Nb3RuCN2 (I4mm)

The starting structure is that of Nb4N3 (I4/mmm), with 1/3 of the N replaced by C and 1/4 of the Nb replaced by Ru in one ordered arrangement.

We optimised the atoms and lattice with plane-wave r2SCAN in VASP, keeping the symmetry. For comparison we relaxed it with PBE (VASP), the machine-learned potential SevenNet-0 and rVV10 (Quantum ESPRESSO).

Computing times, on virtual CPUs of a shared server
Method | k-points | One run
r2SCAN (VASP) | 12×12×12 | not given
r2SCAN (GPAW) | 12×12×12 | 7.9 min on 8 CPUs
PBE (VASP) | 12×12×12 | not given
rVV10 (Quantum ESPRESSO) | 12×12×12 | not given
LAK (VASP) | 12×12×12 | not given
SevenNet-0 | n/a | under 1 s on 1 CPU
One run is the wall time to compute the 7-atom cell from scratch, at fixed geometry with those k-points, plus any analysis of its bands, orbitals and charges, which differs between methods.

The density of states is a broadened average over interpolated bands, and can be 20% or more from the value at the Fermi level itself. The formation energy's elemental references include diamond-cubic C.

The crystal is tetragonal (I4mm). Its primitive cell in extended XYZ format, in Å:
7
Lattice="-2.1923 2.1923 4.2893 2.1923 -2.1923 4.2893 2.1923 2.1923 -4.2893" pbc="T T T"
C 0 0 0.021
N 2.192 0 2.118
N 0 2.192 2.118
Nb 0 2.192 4.243
Nb 0 0 6.422
Nb 2.192 0 4.243
Ru 0 0 2.281

Formation energy (eV/atom): r2SCAN gives −0.581, PBE gives −0.470, SevenNet-0 gives −0.427, rVV10 gives −0.461
Volume per atom (Å³): r2SCAN gives 11.78, PBE gives 11.86, SevenNet-0 gives 12.09, rVV10 gives 12.14
Density of states at E_F (states/eV per atom): r2SCAN gives 0.54, PBE gives 0.60, rVV10 gives 0.60
Highest phonon at Γ (cm⁻¹): SevenNet-0 gives 475

It has no band gap in r2SCAN, and the states at the Fermi level are mainly Nb d and Ru d. Local-orbital PBEsol in the program SIESTA disagrees on the highest TO phonon at Γ, giving 655 cm⁻¹.

At 0 K, local-orbital PBEsol in the program SIESTA finds it unstable, with imaginary vibration at the zone centre (down to 114i cm⁻¹).